Cd2BeSe3 (I-4m2)

Cd2BeSe3 was built from Cd2ZnSe3 (I-4m2; itself made from CdSe by substitution) by replacing Zn by Be.

Structure relaxed by PBEsol in the program VASP. Also run on that structure: the hybrid PBE0@PBE (GPAW). Relaxed separately: the machine-learned potential PET-OMAD-S.

Computing times, on virtual CPUs of a shared Intel Xeon server
Method | k-points | One run
PBEsol (VASP) | 6×6×6 | not given
mBJ (VASP) | 6×6×6 | not given
PBE0@PBE (GPAW) | 3×3×3 | 2.5 min on 2 CPUs
PET-OMAD-S | n/a | under 1 s on 1 CPU
One run is the wall time to compute the 6-atom cell from scratch, at fixed geometry with those k-points, plus any analysis of its bands, orbitals and charges, which differs between methods.

The thermal expansion is from quasi-harmonic theory to first order, for the perfect crystal. Against 85 measured crystals, PBEsol's mean coefficient was typically 8% off in insulators and 12% in metals, mostly too low, and one time in ten a quarter off or more. The phonons were computed in supercells, with k-meshes of their own. The learned potential's expansion is only a rough guide: typically 10% off PBEsol's, and at times a third or more.

Property | PBEsol | PBE0@PBE | PET-OMAD-S
Band gap (eV) | 1.02 | 2.71 | n/a
Formation energy (eV/atom) | −0.572 | n/a | n/a
Volume per atom (Å³) | 24.02 | n/a | 23.95
Mean linear thermal expansion coefficient at 300 K (10⁻⁶/K) | 5.86 | n/a | 5.78

In PBEsol the gap is direct; the valence edge is mainly Se p; the conduction edge is mainly Se s and Cd s.

At 0 K, PBEsol finds no imaginary vibration at the zone centre.

{"space_group": "I-4m2 (No. 119)", "abc_angstrom": [4.012, 4.012, 17.908], "angles": [90, 90, 90], "sites": [["Be", "2b", 0, 0, 0.5], ["Se", "2c", 0, 0.5, 0.25], ["Se", "4f", 0.5, 0, 0.0632], ["Cd", "4e", 0, 0, 0.1571]]}